Relaxed structures: NbWSe2Te2

In NbWSe2Te2, every Nb atom was replaced by Ti, V or Mo. Each began in the structure of NbWSe2Te2, and the atoms and the lattice relaxed within its symmetry.

NbWSe2Te2 (P3m1), relaxed in r2SCAN+rVV10 (our DFT code):
{"group": "P3m1", "cell": {"a": 3.496, "c": 13.522}, "sites": [["Nb", "1a", 0, 0, 0.2593], ["Se", "1a", 0, 0, 0.8713], ["Se", "1b", "1/3", "2/3", 0.3785], ["Te", "1a", 0, 0, 0.6192], ["Te", "1b", "1/3", "2/3", 0.1171], ["W", "1b", "1/3", "2/3", 0.7546]]}

NbWSe2Te2 (P3m1), relaxed in rVV10 (our DFT code):
{"group": "P3m1", "cell": {"a": 3.547, "c": 13.575}, "sites": [["Nb", "1a", 0, 0, 0.259], ["Se", "1a", 0, 0, 0.8734], ["Se", "1b", "1/3", "2/3", 0.3798], ["Te", "1a", 0, 0, 0.6176], ["Te", "1b", "1/3", "2/3", 0.1152], ["W", "1b", "1/3", "2/3", 0.755]]}

NbWSe2Te2 (P3m1), relaxed in SCAN+rVV10 (VASP):
{"group": "P3m1", "cell": {"a": 3.474, "c": 13.593}, "sites": [["Nb", "1a", 0, 0, 0.2591], ["Se", "1a", 0, 0, 0.8707], ["Se", "1b", "1/3", "2/3", 0.3781], ["Te", "1a", 0, 0, 0.6202], ["Te", "1b", "1/3", "2/3", 0.1175], ["W", "1b", "1/3", "2/3", 0.7545]]}

TiWSe2Te2 (P3m1), relaxed in r2SCAN+rVV10 (our DFT code):
{"group": "P3m1", "cell": {"a": 3.507, "c": 13.514}, "sites": [["Se", "1a", 0, 0, 0.8716], ["Se", "1b", "1/3", "2/3", 0.3725], ["Te", "1a", 0, 0, 0.6199], ["Te", "1b", "1/3", "2/3", 0.1201], ["Ti", "1a", 0, 0, 0.2607], ["W", "1b", "1/3", "2/3", 0.7551]]}

TiWSe2Te2 (P3m1), relaxed in rVV10 (our DFT code):
{"group": "P3m1", "cell": {"a": 3.557, "c": 13.531}, "sites": [["Se", "1a", 0, 0, 0.8737], ["Se", "1b", "1/3", "2/3", 0.3741], ["Te", "1a", 0, 0, 0.6176], ["Te", "1b", "1/3", "2/3", 0.1182], ["Ti", "1a", 0, 0, 0.2612], ["W", "1b", "1/3", "2/3", 0.7552]]}

TiWSe2Te2 (P3m1), relaxed in SCAN+rVV10 (VASP):
{"group": "P3m1", "cell": {"a": 3.487, "c": 13.58}, "sites": [["Se", "1a", 0, 0, 0.8718], ["Se", "1b", "1/3", "2/3", 0.3714], ["Te", "1a", 0, 0, 0.6218], ["Te", "1b", "1/3", "2/3", 0.1195], ["Ti", "1a", 0, 0, 0.2597], ["W", "1b", "1/3", "2/3", 0.7558]]}

VWSe2Te2 (P3m1), spin-polarized, relaxed in r2SCAN+rVV10 (our DFT code):
{"group": "P3m1", "cell": {"a": 3.441, "c": 13.503}, "sites": [["Se", "1a", 0, 0, 0.8738], ["Se", "1b", "1/3", "2/3", 0.3701], ["Te", "1a", 0, 0, 0.6181], ["Te", "1b", "1/3", "2/3", 0.1238], ["V", "1a", 0, 0, 0.2591], ["W", "1b", "1/3", "2/3", 0.7552]]}

VWSe2Te2 (P3m1), spin-polarized, relaxed in rVV10 (our DFT code):
{"group": "P3m1", "cell": {"a": 3.492, "c": 13.497}, "sites": [["Se", "1a", 0, 0, 0.8755], ["Se", "1b", "1/3", "2/3", 0.372], ["Te", "1a", 0, 0, 0.615], ["Te", "1b", "1/3", "2/3", 0.1226], ["V", "1a", 0, 0, 0.2602], ["W", "1b", "1/3", "2/3", 0.7547]]}

VWSe2Te2 (P3m1), spin-polarized, relaxed in SCAN+rVV10 (VASP):
{"group": "P3m1", "cell": {"a": 3.418, "c": 13.583}, "sites": [["Se", "1a", 0, 0, 0.873], ["Se", "1b", "1/3", "2/3", 0.3695], ["Te", "1a", 0, 0, 0.619], ["Te", "1b", "1/3", "2/3", 0.1244], ["V", "1a", 0, 0, 0.2591], ["W", "1b", "1/3", "2/3", 0.755]]}

MoWSe2Te2 (P3m1), relaxed in r2SCAN+rVV10 (our DFT code):
{"group": "P3m1", "cell": {"a": 3.419, "c": 13.632}, "sites": [["Mo", "1a", 0, 0, 0.2564], ["Se", "1a", 0, 0, 0.874], ["Se", "1b", "1/3", "2/3", 0.374], ["Te", "1a", 0, 0, 0.6194], ["Te", "1b", "1/3", "2/3", 0.1202], ["W", "1b", "1/3", "2/3", 0.7559]]}

MoWSe2Te2 (P3m1), relaxed in rVV10 (our DFT code):
{"group": "P3m1", "cell": {"a": 3.475, "c": 13.662}, "sites": [["Mo", "1a", 0, 0, 0.2565], ["Se", "1a", 0, 0, 0.8759], ["Se", "1b", "1/3", "2/3", 0.3758], ["Te", "1a", 0, 0, 0.6174], ["Te", "1b", "1/3", "2/3", 0.1184], ["W", "1b", "1/3", "2/3", 0.7559]]}

MoWSe2Te2 (P3m1), relaxed in SCAN+rVV10 (VASP):
{"group": "P3m1", "cell": {"a": 3.396, "c": 13.687}, "sites": [["Mo", "1a", 0, 0, 0.256], ["Se", "1a", 0, 0, 0.8736], ["Se", "1b", "1/3", "2/3", 0.3736], ["Te", "1a", 0, 0, 0.6203], ["Te", "1b", "1/3", "2/3", 0.1205], ["W", "1b", "1/3", "2/3", 0.7559]]}

TiWSe2Te2 (P3m1), held on the lattice of NbWSe2Te2, relaxed in r2SCAN+rVV10 (our DFT code):
{"group": "P3m1", "cell": {"a": 3.496, "c": 13.518}, "sites": [["Se", "1a", 0, 0, 0.8719], ["Se", "1b", "1/3", "2/3", 0.3727], ["Te", "1a", 0, 0, 0.6197], ["Te", "1b", "1/3", "2/3", 0.1199], ["Ti", "1a", 0, 0, 0.2606], ["W", "1b", "1/3", "2/3", 0.7551]]}

TiWSe2Te2 (P3m1), held on the lattice of NbWSe2Te2, relaxed in rVV10 (our DFT code):
{"group": "P3m1", "cell": {"a": 3.547, "c": 13.573}, "sites": [["Se", "1a", 0, 0, 0.8736], ["Se", "1b", "1/3", "2/3", 0.374], ["Te", "1a", 0, 0, 0.6177], ["Te", "1b", "1/3", "2/3", 0.1183], ["Ti", "1a", 0, 0, 0.2612], ["W", "1b", "1/3", "2/3", 0.7552]]}

TiWSe2Te2 (P3m1), held on the lattice of NbWSe2Te2, relaxed in SCAN+rVV10 (VASP):
{"group": "P3m1", "cell": {"a": 3.474, "c": 13.579}, "sites": [["Se", "1a", 0, 0, 0.8721], ["Se", "1b", "1/3", "2/3", 0.3718], ["Te", "1a", 0, 0, 0.6214], ["Te", "1b", "1/3", "2/3", 0.1191], ["Ti", "1a", 0, 0, 0.2598], ["W", "1b", "1/3", "2/3", 0.7558]]}
